Monoclinic KAuH2S2 from first principles

This crystal was built from NaAgH2S2 (Pm; itself made from NaOH by substitution) by replacing Ag by Au, then replacing Na by Rb, then replacing Rb by K.

The geometry is from r2SCAN (VASP, 520 eV cutoff) under symmetry constraints. Single-point runs followed with the hybrid HSE06@PBE (GPAW). Values from PBEsol (VASP) follow a separate relaxation.

Computing times, on virtual CPUs of a shared Intel Xeon server
Method | k-points | One run
r2SCAN (VASP) | 6×6×5 | not given
r2SCAN (GPAW) | 6×6×5 | 2.5 min on 8 CPUs
PBEsol (VASP) | 6×6×5 | not given
rSCAN (Quantum ESPRESSO) | 6×6×5 | not given
HSE06@PBE (GPAW) | 3×4×3 | 71 s on 2 CPUs
One run is the wall time to compute the 6-atom cell from scratch, at fixed geometry with those k-points, plus any analysis of its bands, orbitals and charges, which differs between methods.

A machine-learned potential finds that this structure, once disturbed, distorts and gains at least 106 meV per atom. The formation energy's elemental references include the S8 molecule.

The crystal is monoclinic (Pm). Its primitive cell in JSON:
{"lattice_angstrom": [[4.0527, 0.0, 1.1323], [0.0, 4.4905, 0.0], [-0.2348, 0.0, 6.4913]], "species": ["H", "H", "K", "S", "S", "Au"], "fractional": [[0.2079, 0.0, 0.3929], [0.9778, 0.5, 0.6022], [0.637, 0.0, 0.8343], [0.1933, 0.5, 0.7268], [0.9681, 0.0, 0.287], [0.0159, 0.5, 0.1569]]}

Property | Method and value
Band gap (eV) | r2SCAN gives 1.49, HSE06@PBE gives 2.14, PBEsol gives 1.23
Formation energy (eV/atom) | r2SCAN gives −0.430, PBEsol gives −0.362
Volume per atom (Å³) | r2SCAN gives 19.89, PBEsol gives 19.08
Harmonic-mean electron mass (m_e) | r2SCAN gives 0.257, PBEsol gives 0.241

In r2SCAN the gap is indirect; the valence edge is mainly Au d and S p; the conduction edge is mainly Au d and Au s.

At 0 K, the machine-learned potential PET-OMAD-S finds it unstable against strain.